Relaxed structures: Zr4InAlN2

One point defect at a time was put into strained Zr4InAlN2: In vacancy; Al-on-In antisite. The perfect cell has 32 atoms. Its lattice was held, and the atoms relaxed.

Zr4InAlN2 (P-6m2), under -2% of biaxial strain in the (0001) plane, relaxed in PBEsol (VASP):
{"group": "P-6m2", "cell": {"a": 3.181, "c": 14.777}, "sites": [["Al", "1e", "2/3", "1/3", 0], ["In", "1b", 0, 0, 0.5], ["N", "2h", "1/3", "2/3", 0.2449], ["Zr", "2g", 0, 0, 0.1586], ["Zr", "2i", "2/3", "1/3", 0.3309]]}

A neutral In vacancy in Zr4InAlN2 (P-6m2), under -2% of biaxial strain in the (0001) plane, 32-atom cell, relaxed in PBEsol (VASP):
{"group": "P-6m2", "cell": {"a": 6.361, "c": 14.777}, "sites": [["Al", "1e", "2/3", "1/3", 0], ["Al", "3j", 0.1669, 0.3338, 0], ["In", "3k", 0.5015, 0.003, 0.5], ["N", "2h", "1/3", "2/3", 0.2474], ["N", "6n", 0.3343, 0.1672, 0.2457], ["Zr", "2g", 0, 0, 0.1598], ["Zr", "2i", "2/3", "1/3", 0.3323], ["Zr", "6n", 0.1657, 0.3314, 0.332], ["Zr", "6n", 0.5001, 0.0001, 0.1597]]}

A neutral Al-on-In antisite in Zr4InAlN2 (P-6m2), under -2% of biaxial strain in the (0001) plane, 32-atom cell, relaxed in PBEsol (VASP):
{"group": "P-6m2", "cell": {"a": 6.361, "c": 14.777}, "sites": [["Al", "1b", 0, 0, 0.5], ["Al", "1e", "2/3", "1/3", 0], ["Al", "3j", 0.167, 0.334, 0], ["In", "3k", 0.5001, 0.0001, 0.5], ["N", "2h", "1/3", "2/3", 0.2464], ["N", "6n", 0.3329, 0.1665, 0.246], ["Zr", "2g", 0, 0, 0.1593], ["Zr", "2i", "2/3", "1/3", 0.3315], ["Zr", "6n", 0.0002, 0.5001, 0.1595], ["Zr", "6n", 0.1659, 0.3319, 0.3327]]}
